Relaxed structures: Mg2Sc3Ag3

One point defect at a time was put into Mg2Sc3Ag3: Sc vacancy (next to 8 Ag and 6 Sc); Ag vacancy (14-fold site). The perfect cell has 32 atoms. Its lattice was held, and the atoms relaxed.

Mg2Sc3Ag3 (C2/m), relaxed in r2SCAN:
{"group": "C2/m", "cell": {"a": 20.328, "b": 3.379, "c": 4.923, "beta": 104.01}, "sites": [["Ag", "2d", 0, 0.5, 0.5], ["Ag", "4i", 0.1217, 0.5, 0.1219], ["Mg", "4i", 0.236, 0, 0.236], ["Sc", "2a", 0, 0, 0], ["Sc", "4i", 0.1206, 0, 0.6206]]}

Mg2Sc3Ag3 (started in C2/m), relaxed in PBEsol (doubtful: it relaxed to a cell whose proportions differ from the given one's by over 8%):
{"group": "P-1", "cell": {"a": 3.343, "b": 4.883, "c": 10.236, "alpha": 103.8, "beta": 99.4, "gamma": 90.0}, "sites": [["Ag", "1e", 0.5, 0.5, 0], ["Ag", "2i", 0.3794, 0.8793, 0.759], ["Mg", "2i", 0.2355, 0.2356, 0.4711], ["Sc", "1a", 0, 0, 0], ["Sc", "2i", 0.121, 0.6209, 0.2417]]}

A neutral Sc vacancy (next to 8 Ag and 6 Sc) in Mg2Sc3Ag3 (C2/m), 32-atom cell, relaxed in r2SCAN:
31
Lattice="6.7576 4.9227 0 6.7576 -4.9227 0 -1.6894 -2.4614 -9.8613" pbc="T T T"
Sc 9.202 -2.457 -9.814
Sc 5.037 -5.15 -7.827
Sc 5.069 0.228 -7.797
Ag 3.246 -2.479 -7.585
Ag 6.871 -2.504 -7.606
Sc 1.71 0.001 -7.455
Sc 8.375 -0.001 -7.411
Ag 0.04 -2.426 -7.153
Ag 10.091 -2.455 -7.013
Mg 5.071 -2.459 -5.468
Mg 8.283 -2.511 -5.015
Mg 1.72 -2.415 -5.032
Mg 5.174 2.463 -4.966
Mg 6.653 -4.928 -4.905
Mg 3.543 0.045 -4.856
Mg 10.107 -0.05 -4.839
Mg 6.755 -0.006 -4.403
Ag 1.736 -0.009 -2.858
Ag 11.787 -0.038 -2.717
Sc 3.451 -2.463 -2.46
Sc 10.116 -2.465 -2.416
Ag 4.955 0.04 -2.265
Ag 8.581 0.015 -2.286
Sc 6.758 -2.693 -2.075
Sc 6.789 2.686 -2.044
Sc 2.625 -0.007 -0.057
Ag 4.762 -1.976 0
Ag 8.732 -1.996 -0.002
Sc 6.758 -0.001 -0.005
Ag 4.783 1.993 -0.008
Ag 8.754 1.974 -0.01

A neutral Sc vacancy (next to 8 Ag and 6 Sc) in Mg2Sc3Ag3 (C2/m), 32-atom cell, relaxed in PBEsol (doubtful: it relaxed to a cell whose proportions differ from the given one's by over 8%):
31
Lattice="6.6863 4.883 0 6.6863 -4.883 0 -1.6716 -2.4415 -9.7993" pbc="T T T"
Ag 3.019 -4.389 -9.798
Ag 6.988 -4.409 -9.798
Sc 9.151 -2.436 -9.743
Sc 4.977 -5.105 -7.815
Sc 5.01 0.246 -7.794
Ag 3.168 -2.46 -7.576
Ag 6.833 -2.483 -7.587
Sc 1.7 0.007 -7.401
Sc 8.273 0.004 -7.35
Ag 0.029 -2.388 -7.114
Ag 9.994 -2.424 -6.949
Mg 5.009 -2.424 -5.502
Mg 8.18 -2.496 -4.974
Mg 1.699 -2.394 -4.994
Mg 6.561 -4.879 -4.904
Mg 5.141 2.429 -4.904
Mg 10.003 -0.055 -4.815
Mg 3.521 0.047 -4.837
Mg 6.693 -0.025 -4.305
Ag 1.708 -0.02 -2.86
Ag 11.672 -0.055 -2.694
Sc 3.43 -2.447 -2.459
Sc 10 -2.45 -2.408
Ag 4.868 0.041 -2.223
Ag 8.535 0.019 -2.233
Sc 6.691 -2.691 -2.013
Sc 6.725 2.662 -1.995
Sc 2.55 -0.007 -0.066
Sc 6.686 -0.001 -0.006
Ag 8.682 1.947 -0.011
Ag 4.714 1.967 -0.012

A neutral Ag vacancy (14-fold site) in Mg2Sc3Ag3 (C2/m), 32-atom cell, relaxed in r2SCAN:
{"group": "P-1", "cell": {"a": 8.361, "b": 8.361, "c": 10.303, "alpha": 90.47, "beta": 105.85, "gamma": 107.86}, "sites": [["Ag", "1a", 0, 0, 0], ["Ag", "2i", 0.0913, 0.5294, 0.2419], ["Ag", "2i", 0.1571, 0.218, 0.7527], ["Ag", "2i", 0.2439, 0.7511, 0.9996], ["Ag", "2i", 0.3405, 0.2797, 0.2449], ["Ag", "2i", 0.4079, 0.9694, 0.7541], ["Mg", "2i", 0.0549, 0.6819, 0.4732], ["Mg", "2i", 0.1971, 0.0648, 0.5246], ["Mg", "2i", 0.3024, 0.4346, 0.4746], ["Mg", "2i", 0.4486, 0.8146, 0.5257], ["Sc", "2i", 0.0353, 0.8442, 0.7588], ["Sc", "2i", 0.1321, 0.3768, 0.9992], ["Sc", "2i", 0.2161, 0.9044, 0.2405], ["Sc", "2i", 0.2916, 0.593, 0.7668], ["Sc", "2i", 0.3778, 0.1301, 0.9996], ["Sc", "2i", 0.4658, 0.6509, 0.2332]]}

A neutral Ag vacancy (14-fold site) in Mg2Sc3Ag3 (C2/m), 32-atom cell, relaxed in PBEsol (doubtful: it relaxed to a cell whose proportions differ from the given one's by over 8%):
{"group": "P-1", "cell": {"a": 8.28, "b": 8.28, "c": 10.236, "alpha": 90.5, "beta": 105.82, "gamma": 107.72}, "sites": [["Ag", "1a", 0, 0, 0], ["Ag", "2i", 0.0906, 0.529, 0.2395], ["Ag", "2i", 0.1568, 0.2171, 0.7543], ["Ag", "2i", 0.2432, 0.7536, 0.9996], ["Ag", "2i", 0.3388, 0.2788, 0.2436], ["Ag", "2i", 0.4093, 0.9699, 0.7581], ["Mg", "2i", 0.0543, 0.6815, 0.4721], ["Mg", "2i", 0.1981, 0.0647, 0.5259], ["Mg", "2i", 0.3022, 0.4349, 0.4742], ["Mg", "2i", 0.4484, 0.815, 0.5272], ["Sc", "2i", 0.0349, 0.8438, 0.758], ["Sc", "2i", 0.1324, 0.3772, 0.9991], ["Sc", "2i", 0.2163, 0.9043, 0.2414], ["Sc", "2i", 0.2916, 0.5927, 0.767], ["Sc", "2i", 0.3779, 0.1313, 0.9998], ["Sc", "2i", 0.4656, 0.6506, 0.2331]]}
